Relaxed structures from a DFT study of Hf on B's site in BN (P63/mmc)

They can include metastable forms and reference structures, such as a clean host or a free molecule. Learned potentials proposed many of the starting structures, and made any amorphous part.

A periodic cell (B47HfN48, charge +1), relaxed in r2SCAN+rVV10:
96
Lattice="3.7508 -6.4965 6.5286 -7.5016 0 6.5286 -5.001 -8.662 0" pbc="T T T"
B -3.706 -9.435 1.535
B -2.436 -7.231 1.549
B -3.737 -5.005 1.54
N -3.748 -3.581 1.5
B -2.502 -2.888 1.516
N -2.528 -1.463 1.479
B -1.288 -0.76 1.507
N -6.381 -8.007 1.576
N -3.618 -8.017 1.606
N -2.501 -5.777 1.588
N -5.01 -5.631 1.624
B -1.247 -5.051 1.607
N -1.25 -3.609 1.583
B 0 -2.891 1.598
N 0.001 -1.442 1.569
Hf -5.013 -7.234 2.686
B -3.748 -12.273 4.884
N -5.001 -11.549 4.913
N -2.5 -11.548 4.879
B -7.511 -10.11 4.924
B -2.491 -10.112 4.915
N -8.751 -9.383 4.892
N -1.25 -9.383 4.883
B -8.764 -7.943 4.917
B -1.239 -7.945 4.909
N 0.001 -7.219 4.863
B 0.004 -5.776 4.877
N -1.25 -5.052 4.908
N 1.249 -5.052 4.864
B -6.254 -3.598 4.922
B -3.752 -3.6 4.93
B -1.251 -3.609 4.906
N -5 -2.888 4.897
N -2.501 -2.886 4.904
B -5.005 -1.441 4.871
B -5.001 -10.117 4.98
N -6.251 -9.383 4.998
N -3.751 -9.384 4.993
N -7.502 -7.217 4.997
N -2.499 -7.217 4.995
B -7.512 -5.767 4.982
B -2.49 -5.769 4.981
N -6.251 -5.052 5.007
N -3.75 -5.052 5.006
B -6.282 -7.956 5.109
B -3.72 -7.957 5.104
N -5.001 -7.219 5.067
B -5.001 -5.74 5.109
B -0.021 -7.22 8.041
N -0.052 -5.777 8.037
B -3.818 -13.723 8.051
N -6.257 -12.271 8.149
N -3.757 -12.27 8.114
B -5.011 -11.547 8.143
B -2.528 -11.491 8.076
N -9.969 -10.145 8.062
N -7.49 -10.113 8.149
N -2.525 -10.062 8.059
B -8.731 -9.397 8.096
B -3.769 -9.361 8.13
B -1.258 -9.368 8.058
N -8.703 -7.951 8.073
N -1.266 -7.933 8.085
B -7.477 -7.216 8.143
B -2.51 -7.212 8.141
B -1.281 -5.05 8.116
B -4.99 -2.912 8.132
B -7.502 -11.554 8.161
N -5.004 -10.105 8.157
B -6.248 -9.386 8.168
N -6.24 -7.941 8.164
N -3.761 -7.926 8.155
B -5.003 -7.21 8.191
N -7.501 -5.774 8.165
N -5.01 -5.772 8.186
N -2.519 -5.775 8.156
B -6.256 -5.05 8.183
B -3.759 -5.056 8.184
N -6.253 -3.612 8.159
N -3.746 -3.621 8.166
B -7.506 -14.436 11.386
N -8.752 -13.714 11.369
N -6.251 -13.715 11.406
B -8.75 -12.275 11.39
B -6.254 -12.272 11.406
N -7.5 -11.549 11.388
N -5 -11.549 11.434
B -7.498 -10.108 11.387
B -5.001 -10.103 11.402
N -6.25 -9.385 11.377
N -3.749 -9.383 11.403
B -6.248 -7.941 11.377
B -3.752 -7.937 11.381
N -5 -7.217 11.374
N -2.5 -7.218 11.382
B -4.999 -5.773 11.383

A periodic cell (B47HfN48, charge -1, atomic moments summing to 1.3 μB), relaxed in r2SCAN+rVV10:
96
Lattice="3.7508 -6.4965 6.5286 -7.5016 0 6.5286 -5.001 -8.662 0" pbc="T T T"
N -6.377 -8.011 1.557
B -3.708 -9.407 1.738
N -3.641 -8.004 1.729
B -2.458 -7.245 1.737
N -2.501 -5.78 1.685
B -1.254 -5.058 1.683
B -3.75 -5.009 1.692
N -1.248 -3.613 1.712
B 0.001 -2.886 1.678
N 0.004 -1.446 1.685
B -1.284 -0.741 1.707
N -3.745 -3.579 1.818
B -2.499 -2.886 1.79
N -2.522 -1.462 1.808
B -3.763 -12.263 4.811
N -2.516 -11.539 4.79
N 1.233 -5.044 4.791
N -5.011 -11.543 4.881
B -7.508 -10.101 4.927
B -5.005 -10.1 4.903
B -2.507 -10.105 4.865
N -8.756 -9.381 4.903
N -6.255 -9.381 4.924
N -3.755 -9.378 4.904
N -1.251 -9.384 4.888
B -8.751 -7.932 4.854
B -6.249 -7.937 4.907
B -3.754 -7.936 4.91
B -1.249 -7.942 4.909
N -7.497 -7.217 4.889
N -5.002 -7.216 4.931
N -2.501 -7.218 4.927
N -0.001 -7.219 4.891
B -7.495 -5.775 4.881
B -4.998 -5.777 4.923
B -2.501 -5.776 4.931
B -0.003 -5.771 4.87
N -6.247 -5.055 4.915
N -3.749 -5.053 4.941
N -1.254 -5.05 4.917
B -6.25 -3.614 4.898
B -3.753 -3.61 4.939
B -1.256 -3.606 4.916
N -5.001 -2.892 4.92
N -2.504 -2.884 4.944
B -5.006 -1.449 4.871
Hf -1.19 -13.766 6.881
N -1.25 -12.112 8.032
N -3.753 -12.268 8.142
N -5.009 -5.77 8.136
B -3.756 -5.059 8.146
N -3.743 -3.623 8.142
B -3.793 -13.732 8.179
N -6.253 -12.272 8.16
B -7.498 -11.556 8.158
B -4.999 -11.551 8.161
B -2.506 -11.5 8.169
N -7.488 -10.115 8.17
N -5 -10.105 8.173
B -8.734 -9.396 8.23
B -6.245 -9.387 8.166
B -3.762 -9.363 8.217
N -6.236 -7.944 8.162
N -3.759 -7.926 8.184
B -7.478 -7.222 8.2
B -5.001 -7.209 8.157
B -2.508 -7.214 8.205
N -7.501 -5.778 8.184
N -2.515 -5.776 8.164
B -6.257 -5.052 8.164
B -1.273 -5.053 8.201
N -6.25 -3.613 8.174
B -4.988 -2.908 8.189
N -9.97 -10.144 8.256
N -2.521 -10.064 8.284
B -1.255 -9.369 8.298
N -8.703 -7.951 8.264
N -1.263 -7.932 8.264
B -0.014 -7.219 8.287
N -0.044 -5.776 8.264
N -8.756 -13.712 11.092
B -7.498 -14.44 11.339
N -6.233 -13.702 11.3
B -8.752 -12.268 11.295
B -6.237 -12.265 11.31
N -7.486 -11.541 11.297
B -3.749 -7.955 11.318
N -5.002 -7.238 11.3
N -2.501 -7.243 11.305
B -5.004 -5.777 11.303
N -4.99 -11.547 11.373
B -7.498 -10.109 11.377
B -4.999 -10.108 11.388
N -6.249 -9.386 11.396
N -3.749 -9.393 11.388
B -6.248 -7.944 11.378

A periodic cell (B47HfN48, charge -3), relaxed in r2SCAN+rVV10:
96
Lattice="3.7508 -6.4965 6.5286 -7.5016 0 6.5286 -5.001 -8.662 0" pbc="T T T"
N -3.619 -8.015 1.043
B -1.286 -0.715 1.289
N 0.011 -1.435 1.415
N -2.51 -1.463 1.511
N -2.496 -5.792 1.582
B -1.251 -5.067 1.627
N -3.732 -3.581 1.579
N -1.237 -3.613 1.617
B -2.489 -2.881 1.572
B 0.009 -2.872 1.588
B -3.741 -5.021 1.658
N -4.992 -5.613 1.855
Hf -5.009 -7.472 2.597
B -6.271 -7.964 4.521
B -3.728 -7.969 4.525
N -8.75 -9.378 4.888
N -1.253 -9.379 4.914
B -8.748 -7.919 4.898
B -1.255 -7.922 4.925
N -7.526 -7.203 4.918
N -4.999 -7.198 4.889
N -2.474 -7.205 4.918
N 0.013 -7.21 4.921
B 0.008 -5.767 4.938
N 1.253 -5.047 4.898
B -6.252 -3.612 4.91
N -5.001 -2.884 4.916
B -4.991 -1.435 4.867
B -3.752 -12.271 4.999
N -2.499 -11.553 5.006
B -7.478 -10.097 5
B -2.526 -10.1 5.001
N -6.252 -9.4 5.04
N -3.753 -9.405 5.037
B -7.512 -5.786 4.951
B -5 -5.792 4.984
B -2.489 -5.788 4.985
N -6.26 -5.042 4.965
N -3.743 -5.046 4.996
N -1.24 -5.049 5
B -3.745 -3.614 4.979
B -1.247 -3.608 5.038
N -2.502 -2.89 5.037
N -4.999 -11.56 5.078
B -5.003 -10.1 5.088
N -2.607 -14.497 7.545
B -11.186 -9.392 7.841
B -3.739 -13.764 7.982
B -9.982 -7.273 7.954
N -3.733 -12.284 8.142
N -9.962 -10.143 8.084
N -2.509 -10.068 8.123
B -8.729 -9.4 8.147
B -3.752 -9.369 8.134
B -1.245 -9.375 8.13
N -8.708 -7.958 8.124
B 0.002 -7.225 8.106
N -0.019 -5.787 8.132
N -6.239 -12.28 8.223
B -7.484 -11.56 8.23
B -4.976 -11.566 8.195
B -2.493 -11.509 8.199
N -7.481 -10.12 8.227
N -4.988 -10.113 8.209
B -6.235 -9.395 8.197
N -6.231 -7.948 8.198
N -3.75 -7.93 8.161
N -1.251 -7.938 8.15
B -7.481 -7.231 8.167
B -4.995 -7.216 8.174
B -2.498 -7.22 8.16
N -7.492 -5.781 8.183
N -4.999 -5.773 8.2
N -2.5 -5.781 8.205
B -6.25 -5.053 8.198
B -3.744 -5.062 8.218
B -1.245 -5.063 8.2
N -6.243 -3.609 8.184
N -3.734 -3.625 8.234
B -4.981 -2.9 8.178
N -2.498 -7.215 11.339
B -7.506 -14.427 11.429
N -8.752 -13.707 11.387
N -6.259 -13.702 11.405
B -6.259 -12.264 11.44
N -7.508 -11.541 11.445
B -7.514 -10.096 11.435
B -5.005 -10.1 11.419
N -6.253 -9.376 11.406
N -3.752 -9.378 11.391
B -6.247 -7.93 11.401
B -3.746 -7.932 11.356
N -4.996 -7.215 11.353
B -8.758 -12.272 11.468
N -5.011 -11.536 11.464
B -4.995 -5.766 11.451

A periodic cell (B47HfN48, charge -2, atomic moments summing to 0.6 μB), relaxed in r2SCAN+rVV10:
96
Lattice="3.7508 -6.4965 6.5286 -7.5016 0 6.5286 -5.001 -8.662 0" pbc="T T T"
N -6.386 -8.007 1.58
N -5.008 -5.643 1.609
N -2.497 -5.776 1.697
B -1.254 -5.057 1.673
B -3.763 -5.023 1.73
N -1.248 -3.611 1.701
B 0.001 -2.881 1.674
N 0.003 -1.444 1.691
B -1.286 -0.733 1.711
B -3.712 -9.393 1.758
N -3.642 -7.996 1.792
B -2.465 -7.243 1.752
N -3.747 -3.582 1.821
B -2.502 -2.889 1.779
N -2.526 -1.465 1.797
B -3.759 -12.255 4.821
N -2.524 -11.533 4.826
B -8.756 -7.928 4.823
N 1.235 -5.039 4.797
B -5.012 -1.452 4.841
N -5.018 -11.538 4.87
B -7.512 -10.098 4.912
B -5.007 -10.096 4.892
B -2.508 -10.113 4.873
N -8.76 -9.381 4.88
N -6.259 -9.378 4.911
N -3.758 -9.375 4.898
N -1.249 -9.382 4.898
B -6.25 -7.934 4.889
B -3.752 -7.937 4.901
B -1.242 -7.944 4.912
N -7.496 -7.215 4.865
N -5 -7.216 4.923
N -2.498 -7.217 4.927
N 0.004 -7.214 4.886
B -7.498 -5.774 4.858
B -4.999 -5.778 4.909
B -2.499 -5.776 4.927
B 0.006 -5.764 4.868
N -6.247 -5.058 4.907
N -3.75 -5.055 4.936
N -1.255 -5.048 4.912
B -6.252 -3.618 4.883
B -3.754 -3.613 4.929
B -1.258 -3.604 4.908
N -5.002 -2.897 4.904
N -2.509 -2.883 4.935
Hf -1.187 -13.766 6.877
B -6.248 -9.383 8.146
N -6.236 -7.939 8.135
B -4.998 -7.208 8.137
N -5.008 -5.771 8.124
N -2.517 -5.777 8.148
B -3.757 -5.056 8.146
N -3.744 -3.621 8.141
B -3.797 -13.732 8.185
N -6.259 -12.269 8.153
N -3.762 -12.267 8.153
B -7.502 -11.55 8.157
B -5.003 -11.55 8.157
B -2.501 -11.513 8.206
N -9.973 -10.138 8.246
N -7.492 -10.108 8.151
N -5.004 -10.102 8.159
B -8.739 -9.39 8.211
B -3.762 -9.365 8.203
N -8.703 -7.946 8.238
N -3.756 -7.926 8.159
N -1.262 -7.937 8.241
B -7.479 -7.219 8.174
B -2.505 -7.215 8.186
N -7.498 -5.775 8.166
B -1.278 -5.05 8.192
B -6.255 -5.048 8.155
N -6.248 -3.61 8.172
B -4.987 -2.903 8.194
N -2.525 -10.066 8.29
B -1.258 -9.375 8.292
B -0.015 -7.219 8.27
N -0.053 -5.779 8.252
N -8.754 -13.709 11.072
B -7.507 -14.443 11.335
N -6.231 -13.702 11.264
B -6.246 -12.261 11.29
N -7.479 -11.533 11.305
N -4.989 -11.548 11.344
B -3.75 -7.959 11.286
N -2.501 -7.252 11.259
N -4.997 -7.239 11.278
B -4.986 -5.773 11.326
B -7.493 -10.117 11.369
B -5 -10.109 11.367
N -6.245 -9.382 11.371
N -3.748 -9.399 11.369
B -6.24 -7.942 11.362
B -8.746 -12.292 11.493

A periodic cell (B47HfN48, atomic moments summing to 0.7 μB), relaxed in r2SCAN+rVV10:
96
Lattice="3.7508 -6.4965 6.5286 -7.5016 0 6.5286 -5.001 -8.662 0" pbc="T T T"
N -6.347 -7.986 1.659
N -3.629 -8.03 1.721
B -2.453 -7.245 1.746
N -2.509 -5.782 1.683
B -1.253 -5.057 1.679
B -3.753 -5.008 1.68
N -1.253 -3.613 1.698
B -0.001 -2.893 1.673
N 0.002 -1.448 1.695
B -1.279 -0.73 1.745
B -3.705 -9.436 1.751
N -3.748 -3.579 1.786
B -2.501 -2.882 1.774
N -2.518 -1.455 1.804
B -3.765 -12.275 4.816
N -2.501 -11.55 4.772
N 1.232 -5.044 4.836
N -5.005 -11.545 4.88
B -7.5 -10.106 4.928
B -5.003 -10.104 4.905
B -2.503 -10.102 4.862
N -8.754 -9.382 4.903
N -6.252 -9.383 4.927
N -3.75 -9.384 4.908
N -1.251 -9.385 4.893
B -8.74 -7.943 4.858
B -6.246 -7.94 4.915
B -3.752 -7.939 4.921
B -1.251 -7.937 4.925
N -7.5 -7.219 4.901
N -5 -7.219 4.931
N -2.502 -7.217 4.931
N -0.002 -7.219 4.92
B -7.498 -5.777 4.888
B -5.001 -5.778 4.922
B -2.504 -5.774 4.93
B -0.005 -5.771 4.891
N -6.252 -5.054 4.907
N -3.754 -5.051 4.931
N -1.257 -5.05 4.917
B -6.251 -3.613 4.895
B -3.752 -3.609 4.935
B -1.254 -3.608 4.917
N -5.004 -2.884 4.92
N -2.503 -2.885 4.942
B -4.999 -1.445 4.876
Hf -1.19 -13.761 6.978
N -1.267 -12.111 8.018
N -6.253 -12.273 8.144
B -7.497 -11.556 8.136
B -5.003 -7.21 8.149
N -5.009 -5.773 8.127
B -3.758 -5.062 8.124
N -3.743 -3.625 8.129
B -3.784 -13.725 8.216
N -3.757 -12.263 8.154
B -5.003 -11.546 8.155
B -2.524 -11.488 8.166
N -7.489 -10.116 8.162
N -5.002 -10.102 8.163
B -8.731 -9.401 8.234
B -6.246 -9.385 8.159
B -3.766 -9.359 8.201
N -6.24 -7.942 8.162
N -3.759 -7.924 8.168
N -1.26 -7.929 8.241
B -7.48 -7.222 8.205
B -2.507 -7.215 8.179
N -7.504 -5.779 8.183
N -2.512 -5.776 8.151
B -6.257 -5.055 8.157
B -1.267 -5.053 8.177
N -6.252 -3.616 8.163
B -4.989 -2.916 8.176
N -9.966 -10.153 8.259
N -2.524 -10.059 8.261
B -1.257 -9.365 8.274
N -8.707 -7.955 8.273
B -0.011 -7.216 8.28
N -0.036 -5.773 8.261
B -7.477 -14.443 11.164
N -8.736 -13.705 11.166
B -8.749 -12.246 11.172
N -6.244 -13.713 11.287
B -6.242 -12.264 11.298
N -7.497 -11.545 11.268
B -3.765 -7.953 11.33
N -5.005 -7.243 11.334
N -2.504 -7.215 11.315
N -5 -11.552 11.386
B -7.502 -10.097 11.372
B -5.003 -10.108 11.396
N -6.253 -9.39 11.407
N -3.751 -9.39 11.391
B -6.253 -7.944 11.398
B -5.006 -5.782 11.45

A periodic cell (B47HfN48, charge +1), relaxed in r2SCAN+rVV10:
96
Lattice="3.7508 -6.4965 6.5286 -7.5016 0 6.5286 -5.001 -8.662 0" pbc="T T T"
B -1.304 -0.764 1.398
N -3.626 -8.014 1.538
B -2.513 -2.902 1.504
N -0.007 -1.439 1.501
B -2.44 -7.231 1.559
N -2.503 -5.782 1.642
B -1.251 -5.056 1.621
N -3.758 -3.602 1.552
N -1.255 -3.613 1.576
B -0.005 -2.894 1.569
B -3.748 -5.026 1.664
N -5.014 -5.651 1.871
Hf -5.047 -7.398 2.71
N -0.019 -7.226 4.849
N 1.232 -5.059 4.848
B -3.766 -12.281 4.869
N -5.019 -11.555 4.892
N -2.517 -11.557 4.87
B -7.531 -10.117 4.898
B -2.507 -10.122 4.904
N -8.77 -9.391 4.867
N -1.267 -9.393 4.877
B -8.782 -7.951 4.905
B -1.257 -7.952 4.904
B -0.016 -5.782 4.863
N -1.269 -5.059 4.902
B -6.273 -3.607 4.935
B -3.77 -3.608 4.936
B -1.269 -3.617 4.894
N -5.019 -2.896 4.897
N -2.518 -2.893 4.891
B -5.024 -1.451 4.857
B -5.017 -10.125 4.953
N -6.268 -9.388 4.955
N -3.768 -9.389 4.967
N -7.521 -7.225 4.994
N -2.516 -7.225 4.999
B -7.529 -5.773 4.994
B -2.511 -5.775 4.987
N -6.272 -5.056 5.032
N -3.767 -5.056 5.03
B -6.3 -7.96 5.099
B -3.737 -7.961 5.096
N -5.019 -7.226 5.062
B -5.02 -5.746 5.099
N 1.212 -7.974 7.939
N -2.636 -14.504 7.958
B -3.827 -13.728 8.003
N -9.973 -10.147 8.019
B -11.208 -9.432 7.994
B -0.031 -7.232 7.998
N -0.059 -5.787 8.006
N -6.263 -12.281 8.14
N -3.765 -12.281 8.141
B -7.506 -11.561 8.148
B -5.016 -11.556 8.149
N -7.495 -10.12 8.137
N -2.526 -10.087 8.112
B -8.734 -9.401 8.073
B -3.77 -9.378 8.141
B -1.265 -9.382 8.093
N -8.709 -7.953 8.072
N -3.765 -7.94 8.147
N -1.273 -7.946 8.079
B -7.482 -7.221 8.142
B -2.517 -7.223 8.133
B -1.287 -5.06 8.104
N -6.258 -3.613 8.143
B -4.994 -2.914 8.106
B -2.527 -11.515 8.195
N -5.01 -10.113 8.163
B -6.253 -9.392 8.162
N -6.244 -7.947 8.158
B -5.006 -7.218 8.181
N -7.504 -5.778 8.164
N -5.015 -5.778 8.179
N -2.525 -5.784 8.151
B -6.26 -5.054 8.173
B -3.765 -5.063 8.175
N -3.752 -3.627 8.154
B -7.524 -14.445 11.372
N -8.77 -13.724 11.36
N -6.269 -13.724 11.397
B -8.767 -12.285 11.381
B -6.272 -12.281 11.407
N -7.519 -11.559 11.389
N -5.019 -11.558 11.439
B -7.516 -10.118 11.383
B -5.02 -10.113 11.403
N -6.268 -9.393 11.369
N -3.769 -9.392 11.403
B -6.268 -7.95 11.362
B -3.77 -7.947 11.368
N -5.019 -7.227 11.356
N -2.518 -7.227 11.367
B -5.017 -5.783 11.365

A periodic cell (B47HfN48, charge -2, atomic moments summing to 0.6 μB), relaxed in r2SCAN+rVV10:
96
Lattice="3.7508 -6.4965 6.5286 -7.5016 0 6.5286 -5.001 -8.662 0" pbc="T T T"
B -0.004 -2.875 1.65
B -1.292 -0.738 1.586
B -1.263 -5.057 1.689
N -1.255 -3.61 1.675
B -2.512 -2.892 1.742
N -2.528 -1.465 1.729
N 0 -1.433 1.655
B -3.708 -9.392 1.8
N -2.504 -5.782 1.817
N -3.753 -3.592 1.815
B -2.457 -7.253 1.896
B -3.779 -5.035 1.916
N -3.631 -8.004 2.003
N -5.018 -5.688 2.039
B -3.759 -12.249 4.82
B -8.77 -7.922 4.822
N -7.508 -7.213 4.844
B -7.507 -5.769 4.844
N 1.229 -5.045 4.795
N -5.027 -11.54 4.855
N -2.533 -11.534 4.853
B -7.522 -10.098 4.904
B -5.018 -10.097 4.881
B -2.521 -10.117 4.876
N -8.769 -9.377 4.882
N -6.271 -9.378 4.895
N -3.77 -9.377 4.897
N -1.26 -9.385 4.894
B -1.259 -7.95 4.92
B -6.262 -7.932 4.887
B -3.767 -7.939 4.91
N -5.014 -7.217 4.946
N -0.011 -7.216 4.878
B -5.011 -5.778 4.918
B -0.007 -5.769 4.871
N -6.259 -5.051 4.924
N -1.265 -5.051 4.927
B -6.261 -3.612 4.89
B -3.763 -3.612 4.943
B -1.265 -3.606 4.907
N -5.009 -2.893 4.909
N -2.516 -2.883 4.933
B -5.019 -1.448 4.855
N -2.51 -7.219 4.955
B -2.511 -5.779 4.955
N -3.759 -5.054 4.969
B -1.241 -12.251 5.188
Hf -1.065 -13.645 7.066
N -2.663 -14.518 7.865
B -3.805 -13.737 8.098
N -6.253 -12.275 8.133
B -4.994 -11.556 8.139
N -7.49 -10.113 8.132
N -5 -10.107 8.129
B -6.245 -9.389 8.122
N -6.238 -7.943 8.112
N -3.761 -7.932 8.137
B -5.002 -7.211 8.121
N -5.012 -5.77 8.132
B -6.262 -5.047 8.146
N -3.745 -3.619 8.146
N -3.752 -12.277 8.161
B -7.497 -11.555 8.152
N -9.971 -10.138 8.241
B -8.734 -9.392 8.214
B -3.756 -9.374 8.161
N -1.269 -7.939 8.218
B -7.48 -7.22 8.17
B -2.512 -7.217 8.181
B -0.022 -7.225 8.228
N -7.505 -5.774 8.159
N -2.522 -5.777 8.172
N -0.053 -5.783 8.222
B -3.761 -5.054 8.157
B -1.279 -5.055 8.191
N -6.255 -3.607 8.163
B -4.99 -2.903 8.191
B -2.487 -11.53 8.32
N -2.518 -10.079 8.252
B -1.258 -9.38 8.269
N -8.7 -7.949 8.262
N -8.783 -13.721 11.276
N -6.247 -13.695 11.289
B -6.26 -12.249 11.252
N -7.49 -11.53 11.254
N -4.995 -11.54 11.299
B -7.503 -10.12 11.321
B -5.01 -10.103 11.328
N -6.256 -9.376 11.319
B -6.258 -7.94 11.342
B -3.755 -7.947 11.305
N -5.011 -7.227 11.28
N -2.508 -7.243 11.306
B -5.011 -5.772 11.264
N -3.758 -9.389 11.36
B -7.511 -14.439 11.461

A periodic cell (B47HfN48, charge -2, atomic moments summing to 0.6 μB), relaxed in r2SCAN+rVV10:
96
Lattice="3.7508 -6.4965 6.5286 -7.5016 0 6.5286 -5.001 -8.662 0" pbc="T T T"
N -3.634 -8.033 1.11
B -1.328 -0.691 1.375
N -2.52 -5.79 1.529
B -3.769 -5.023 1.544
N -0.023 -1.409 1.489
N -5.03 -5.651 1.574
B -1.277 -5.058 1.636
N -3.768 -3.585 1.594
B -2.525 -2.873 1.624
N -2.545 -1.451 1.588
N -1.271 -3.604 1.661
B -0.027 -2.86 1.654
Hf -5.067 -7.429 2.431
B -6.32 -7.95 4.546
B -3.738 -7.933 4.596
N -5.025 -7.181 4.677
N -2.486 -7.189 4.834
B -7.505 -10.086 4.934
B -5.014 -10.09 4.94
B -2.513 -10.09 4.929
N -8.763 -9.361 4.891
N -6.265 -9.384 4.921
N -3.76 -9.381 4.867
N -1.255 -9.357 4.886
B -8.772 -7.908 4.885
B -1.243 -7.907 4.908
N -7.538 -7.186 4.873
B -7.521 -5.76 4.896
B -2.493 -5.76 4.899
B -5.014 -5.747 4.851
N -6.263 -5.028 4.892
N -3.756 -5.035 4.905
B -6.261 -3.584 4.892
B -3.757 -3.59 4.929
N -5.007 -2.866 4.904
B -5.013 -1.413 4.896
N -5.01 -11.534 4.985
N -2.505 -11.527 5.034
N 0.007 -7.192 5.005
B 0.015 -5.74 5.03
N -1.253 -5.031 4.953
B -1.254 -3.591 4.973
N -2.511 -2.873 4.966
B -3.756 -12.263 5.051
N 1.236 -5.021 5.139
B 2.499 -5.753 5.594
N -2.635 -14.507 7.271
B -11.209 -9.418 7.882
B -9.987 -7.262 7.92
B -3.751 -13.788 7.952
N -3.757 -12.303 8.094
B -2.535 -11.513 8.082
N -9.987 -10.154 8.102
N -2.548 -10.075 8.139
B -8.751 -9.409 8.139
B -1.284 -9.379 8.149
N -8.735 -7.962 8.1
B -0.041 -7.231 8.143
N -6.265 -12.293 8.233
B -7.513 -11.574 8.249
B -5.006 -11.582 8.192
N -7.508 -10.131 8.224
N -5.02 -10.128 8.216
B -6.265 -9.402 8.221
B -3.79 -9.375 8.187
N -6.267 -7.954 8.233
N -3.79 -7.936 8.224
N -1.293 -7.945 8.195
B -7.51 -7.231 8.183
B -5.032 -7.219 8.247
B -2.537 -7.226 8.227
N -7.525 -5.78 8.208
N -0.034 -5.797 8.153
B -1.268 -5.077 8.232
N -6.282 -3.604 8.241
B -5.01 -2.912 8.221
N -5.034 -5.777 8.255
N -2.529 -5.788 8.257
B -6.282 -5.051 8.253
B -3.775 -5.07 8.278
N -3.765 -3.633 8.271
N -6.267 -13.683 11.428
B -6.264 -12.245 11.436
N -7.508 -11.52 11.443
N -5.012 -11.52 11.434
B -7.508 -10.079 11.421
B -5.007 -10.079 11.425
N -6.253 -9.358 11.423
N -3.755 -9.361 11.417
B -7.527 -14.398 11.549
B -6.233 -7.908 11.529
B -3.766 -7.907 11.495
N -2.508 -7.193 11.459
B -8.756 -12.266 11.561
N -4.997 -7.209 11.634
N -8.748 -13.681 11.675

A periodic cell (B47HfN48, charge -2, atomic moments summing to 1.8 μB), relaxed in r2SCAN+rVV10:
96
Lattice="3.7508 -6.4965 6.5286 -7.5016 0 6.5286 -5.001 -8.662 0" pbc="T T T"
Hf -4.629 -6.996 0.693
B -1.269 -0.714 1.53
N -1.269 -3.625 1.645
B -0.015 -2.886 1.631
N -2.515 -1.448 1.645
B -1.287 -5.072 1.678
B -2.514 -2.879 1.689
N -0.01 -1.453 1.654
B -3.727 -9.401 1.806
N -2.542 -5.802 1.841
N -3.754 -3.57 1.775
B -2.473 -7.284 1.934
B -3.795 -5.008 1.962
N -3.638 -8.05 2.172
N -5.042 -5.639 2.202
B -3.769 -12.26 4.843
N -2.539 -11.532 4.842
B -8.763 -7.929 4.801
N -7.506 -7.215 4.828
B -7.508 -5.772 4.845
N 1.227 -5.049 4.826
N -5.025 -11.546 4.873
B -7.521 -10.101 4.881
B -5.019 -10.101 4.893
B -2.527 -10.104 4.885
N -8.766 -9.381 4.859
N -6.269 -9.381 4.881
N -3.774 -9.381 4.933
N -1.264 -9.384 4.889
B -6.259 -7.935 4.875
B -3.77 -7.938 4.909
B -1.265 -7.944 4.919
N -5.015 -7.218 4.948
N -0.013 -7.217 4.888
B -5.015 -5.779 4.911
B -0.014 -5.772 4.881
N -6.264 -5.052 4.94
N -1.267 -5.052 4.92
B -6.263 -3.615 4.902
B -3.765 -3.615 4.93
B -1.269 -3.607 4.902
N -5.011 -2.897 4.9
N -2.517 -2.886 4.913
B -5.018 -1.451 4.858
N -2.512 -7.219 4.963
B -2.516 -5.779 4.954
N -3.761 -5.055 4.972
N -2.586 -14.484 7.803
B -3.757 -13.734 8.056
N -6.253 -12.278 8.109
B -7.5 -11.563 8.114
B -4.992 -11.561 8.14
N -7.493 -10.123 8.106
N -5.003 -10.109 8.131
B -6.248 -9.394 8.111
B -3.759 -9.372 8.149
N -6.243 -7.948 8.104
N -3.761 -7.93 8.13
B -5.006 -7.216 8.116
N -5.018 -5.776 8.13
B -6.273 -5.057 8.135
B -3.762 -5.061 8.137
N -6.263 -3.62 8.143
N -3.75 -3.626 8.115
B -4.999 -2.907 8.136
N -3.755 -12.275 8.184
N -9.982 -10.146 8.168
N -2.522 -10.071 8.229
B -8.743 -9.406 8.174
B -1.262 -9.369 8.24
N -8.709 -7.967 8.242
N -1.263 -7.929 8.173
B -7.494 -7.234 8.157
B -2.509 -7.214 8.158
B -0.008 -7.216 8.161
N -7.523 -5.786 8.154
N -2.516 -5.776 8.15
N -0.026 -5.776 8.154
B -1.263 -5.057 8.155
B -2.5 -11.524 8.373
N -6.243 -13.7 11.278
B -6.254 -12.264 11.257
N -7.495 -11.535 11.282
N -5.001 -11.542 11.31
B -7.51 -10.109 11.342
B -5.01 -10.104 11.345
N -6.26 -9.379 11.342
N -5.014 -7.223 11.337
N -8.779 -13.721 11.407
N -3.761 -9.389 11.38
B -6.261 -7.938 11.369
B -3.755 -7.945 11.354
N -2.509 -7.245 11.353
B -5.02 -5.776 11.353
B -7.491 -14.449 11.553
B -8.766 -12.244 11.557
